Orthorhombic Zr2NiSi2 from first principles

Zr2NiSi2 was built from Zr2PdSi2 (Immm) by replacing Pd by Ni.

How was it computed?
VASP relaxed the cell in r2SCAN, with PBE PAW potentials (Si, Ni, Zr_sv), a 450 eV cutoff, Gaussian smearing of 0.1 eV. That geometry also served for RPA@r2SCAN (VASP) and LDA (VASP). A copy was also relaxed with the machine-learned potential PET-OMat-S.

Computing times, on virtual CPUs of a shared Intel Xeon server
Method | k-points | One run
r2SCAN (VASP) | 11×11×11 | not given
r2SCAN (GPAW) | 11×11×11 | 11 min on 8 CPUs
LDA (VASP) | 11×11×11 | not given
MS1 (VASP) | 11×11×11 | not given
RPA@r2SCAN (VASP) | n/a | not given
PET-OMat-S | n/a | under 1 s on 1 CPU
PBEsol+DMFT (w2dynamics) | 10×10×10 | not given
One run is the wall time to compute the 5-atom cell from scratch, at fixed geometry with those k-points, plus any analysis of its bands, orbitals and charges, which differs between methods. The RPA's time for a cell covers about twenty starts of its program, on the primitive cell and several k-meshes, which count as one run. DMFT's k-points and times are for primitive cells, which can have fewer atoms, and one run covers its bands and all the iterations of its loop.

The properties listed below are for a state with no moment on Ni. The RPA's numerical error is about 5 meV per atom in a crystal with a clear gap and 15 in one without, or at times three times that, so it doesn't resolve smaller differences. Its formation energies count from magnetic elements whose own energies can be 0.1 to 0.2 eV per atom off. The density of states is a broadened average over interpolated bands, and can be 20% or more from the value at the Fermi level itself.

Where are the atoms?
Orthorhombic, Immm (No. 71), with a = 3.681 Å, b = 5.223 Å, c = 8.292 Å
Si 4g (0, 0.265, 0)
Zr 4i (0, 0, 0.295)
Ni 2b (1/2, 0, 0)

What does the calculation predict?
Property | Method and value
Formation energy (eV/atom) | r2SCAN gives −0.934, RPA@r2SCAN gives −0.873, PET-OMat-S gives −0.906
Volume per atom (Å³) | r2SCAN gives 15.94, PET-OMat-S gives 16.13
Bulk modulus (GPa) | PET-OMat-S gives 139
Density of states at E_F (states/eV per atom) | r2SCAN gives 0.65, LDA gives 0.72

It has no band gap in r2SCAN, and the states at the Fermi level are mainly Zr d and Ni d. Dynamical mean-field theory (PBEsol+DMFT in w2dynamics; U = 8.5 eV and J = 0.93 eV on Ni d) describes the paramagnet at 600 K. Such results depend on U and J. The paramagnet is a Fermi liquid. It has a mass enhancement of 1.1 and no large unscreened d moment.

What is known of its stability?
At 0 K, PET-OMat-S finds no imaginary vibration in a supercell of 40 atoms.